Sn3Pb5S2Se2Te4 (P1)

This crystal was derived from Pb4SSeTe2 (C2/m; itself made from Pb2STe by substitution) by replacing 37.5% of the Pb by Sn in an ordered pattern.

PBEsol: plane-wave DFT (VASP), gave the structure
MACE-MPA-0: machine-learned potential, relaxed for itself

Computing times, on virtual CPUs of a shared server
Method | k-points | One run
PBEsol (VASP) | 4×4×4 | 4.3 min on 8 CPUs
MACE-MPA-0 | n/a | under 1 s on 1 CPU
One run is the wall time to compute the 16-atom cell from scratch, at fixed geometry with those k-points, plus any analysis of its bands, orbitals and charges, which differs between methods.

The formation energy's elemental references include the S8 molecule.

The crystal is triclinic (P1). Its primitive cell in extended XYZ format, in Å:
16
Lattice="7.2257 -2.1815 -0.0039 -1.3178 4.3596 7.4376 -1.315 -4.3575 7.4368" pbc="T T T"
S -1.905 -2.114 11.17
S -1.89 2.086 11.123
Se -1.287 4.332 7.427
Se -1.286 0.002 7.492
Te 1.946 -2.214 9.277
Te 1.918 2.195 9.26
Te 2.669 0.014 5.592
Te 2.676 -4.385 5.613
Pb 1.106 0.012 2.815
Pb 4.048 0.002 8.448
Pb 0.516 -2.178 6.423
Pb 3.462 -2.181 12.051
Pb 4.724 -2.154 4.628
Sn -0.197 0.012 10.249
Sn 4.011 -4.342 8.421
Sn 0.463 2.2 6.422

Method | Formation energy (eV/atom) | Volume per atom (Å³) | Bulk modulus (GPa)
PBEsol | −0.410 | 29.27 | n/a
MACE-MPA-0 | −0.435 | 31.45 | 32

r2SCAN in the program VASP has no result, as its relaxation didn't settle in 14 steps.

At 0 K, MACE-MPA-0 finds no imaginary vibration at the zone centre. Its PBEsol energy of mixing from Pb4SSeTe2 and Sn4SSeTe2 in the C2/m structure is +5 meV/atom.